Relaxed structures: ZnS

Biaxial strain was applied to ZnS in the (110) plane. Positive strain is tensile. The atoms and the rest of the lattice relaxed, so that the only stress is the imposed one.

ZnS (F-43m), relaxed in vdW-DF3-opt1 (Quantum ESPRESSO):
{"group": "F-43m", "cell": {"a": 5.363}, "sites": [["S", "4c", 0.25, 0.25, 0.25], ["Zn", "4a", 0, 0, 0]]}

ZnS (F-43m), -0.8% biaxial strain in the (110) plane, relaxed in r2SCAN (our DFT code):
{"group": "Imm2", "cell": {"a": 3.78, "b": 3.834, "c": 5.346}, "sites": [["S", "2b", 0, 0.5, 0.2487], ["Zn", "2a", 0, 0, 0.0013]]}

ZnS (F-43m), -0.8% biaxial strain in the (110) plane, relaxed in PBEsol (our DFT code):
{"group": "Imm2", "cell": {"a": 3.757, "b": 3.811, "c": 5.314}, "sites": [["S", "2b", 0, 0.5, 0.7514], ["Zn", "2a", 0, 0, 0.9986]]}

ZnS (F-43m), -0.8% biaxial strain in the (110) plane, relaxed in vdW-DF3-opt1 (Quantum ESPRESSO):
{"group": "Imm2", "cell": {"a": 3.762, "b": 3.815, "c": 5.32}, "sites": [["S", "2b", 0, 0.5, 0.2487], ["Zn", "2a", 0, 0, 0.0013]]}

ZnS (F-43m), -0.8% biaxial strain in the (110) plane, relaxed in HSE06 (VASP):
{"group": "Imm2", "cell": {"a": 3.803, "b": 3.856, "c": 5.378}, "sites": [["S", "2b", 0, 0.5, 0.2487], ["Zn", "2a", 0, 0, 0.0013]]}

ZnS (F-43m), +0.8% biaxial strain in the (110) plane, relaxed in r2SCAN (our DFT code):
{"group": "Imm2", "cell": {"a": 3.789, "b": 3.841, "c": 5.432}, "sites": [["S", "2b", 0, 0.5, 0.7512], ["Zn", "2a", 0, 0, 0.9988]]}

ZnS (F-43m), +0.8% biaxial strain in the (110) plane, relaxed in PBEsol (our DFT code):
{"group": "Imm2", "cell": {"a": 3.765, "b": 3.818, "c": 5.399}, "sites": [["S", "2b", 0, 0.5, 0.7512], ["Zn", "2a", 0, 0, 0.9988]]}

ZnS (F-43m), +0.8% biaxial strain in the (110) plane, relaxed in vdW-DF3-opt1 (Quantum ESPRESSO):
{"group": "Imm2", "cell": {"a": 3.77, "b": 3.822, "c": 5.406}, "sites": [["S", "2b", 0, 0.5, 0.7512], ["Zn", "2a", 0, 0, 0.9988]]}

ZnS (F-43m), +0.8% biaxial strain in the (110) plane, relaxed in HSE06 (VASP):
{"group": "Imm2", "cell": {"a": 3.812, "b": 3.864, "c": 5.465}, "sites": [["S", "2b", 0, 0.5, 0.7511], ["Zn", "2a", 0, 0, 0.9989]]}

ZnS (F-43m), +1.6% biaxial strain in the (110) plane, relaxed in r2SCAN (our DFT code):
{"group": "Imm2", "cell": {"a": 3.768, "b": 3.872, "c": 5.475}, "sites": [["S", "2b", 0, 0.5, 0.7522], ["Zn", "2a", 0, 0, 0.9978]]}

ZnS (F-43m), +1.6% biaxial strain in the (110) plane, relaxed in PBEsol (our DFT code):
{"group": "Imm2", "cell": {"a": 3.744, "b": 3.848, "c": 5.442}, "sites": [["S", "2b", 0, 0.5, 0.7524], ["Zn", "2a", 0, 0, 0.9976]]}

ZnS (F-43m), +1.6% biaxial strain in the (110) plane, relaxed in vdW-DF3-opt1 (Quantum ESPRESSO):
{"group": "Imm2", "cell": {"a": 3.749, "b": 3.853, "c": 5.449}, "sites": [["S", "2b", 0, 0.5, 0.7523], ["Zn", "2a", 0, 0, 0.9977]]}

ZnS (F-43m), +1.6% biaxial strain in the (110) plane, relaxed in HSE06 (VASP):
{"group": "Imm2", "cell": {"a": 3.792, "b": 3.895, "c": 5.508}, "sites": [["S", "2b", 0, 0.5, 0.2478], ["Zn", "2a", 0, 0, 0.0022]]}

ZnS (F-43m), +1.6% biaxial strain in the (110) plane, other dimensions held, relaxed in r2SCAN (our DFT code):
{"group": "Imm2", "cell": {"a": 3.811, "b": 3.872, "c": 5.475}, "sites": [["S", "2b", 0, 0.5, 0.7513], ["Zn", "2a", 0, 0, 0.9987]]}

ZnS (F-43m), +1.6% biaxial strain in the (110) plane, other dimensions held, relaxed in PBEsol (our DFT code):
{"group": "Imm2", "cell": {"a": 3.788, "b": 3.848, "c": 5.442}, "sites": [["S", "2b", 0, 0.5, 0.7513], ["Zn", "2a", 0, 0, 0.9987]]}

ZnS (F-43m), +1.6% biaxial strain in the (110) plane, other dimensions held, relaxed in vdW-DF3-opt1 (Quantum ESPRESSO):
{"group": "Imm2", "cell": {"a": 3.792, "b": 3.853, "c": 5.449}, "sites": [["S", "2b", 0, 0.5, 0.7513], ["Zn", "2a", 0, 0, 0.9987]]}

ZnS (F-43m), +1.6% biaxial strain in the (110) plane, other dimensions held, relaxed in HSE06 (VASP):
{"group": "Imm2", "cell": {"a": 3.833, "b": 3.895, "c": 5.508}, "sites": [["S", "2b", 0, 0.5, 0.2488], ["Zn", "2a", 0, 0, 0.0012]]}
